Crystal record: Sc2Bi2As3Br3 (C2/m)

Sc2Bi2As3Br3 was derived from Sc2Bi2As3I3 (C2/m; itself made from Bi2Se3 by substitution) by replacing I by Br.

The geometry is from PBE+D3(BJ) (VASP, 450 eV cutoff) under symmetry constraints.

Computing times, on virtual CPUs of a shared server
Method | k-points | One run
PBE+D3(BJ) (VASP) | 8×5×8 | 2.4 min on 8 CPUs
One run is the wall time to compute the 10-atom cell from scratch, at fixed geometry with those k-points, plus any analysis of its bands, orbitals and charges, which differs between methods.

The density of states is a broadened average over interpolated bands, and can be 20% or more from the value at the Fermi level itself. The formation energy's elemental references include the Br2 molecule.

The crystal is monoclinic (C2/m). Its primitive cell in extended XYZ format, in Å:
10
Lattice="0 3.905 0 -0.6684 0 7.3275 9.4954 -1.9525 0.2065" pbc="T T T"
Sc 7.685 1.953 2.557
Sc 1.142 0 4.977
As 3.304 0 3.406
As -0.334 1.953 3.664
As 5.523 1.953 4.128
Br 0 0 0
Br 6.346 0 1.21
Br 2.481 1.953 6.324
Bi 2.007 1.953 1.999
Bi 6.82 0 5.535

Property | PBE+D3(BJ)
Formation energy (eV/atom) | −0.897
Volume per atom (Å³) | 27.22
Density of states at E_F (states/eV per atom) | 0.15

It has no band gap in PBE+D3(BJ), and the states at the Fermi level are mainly Sc d and Bi p.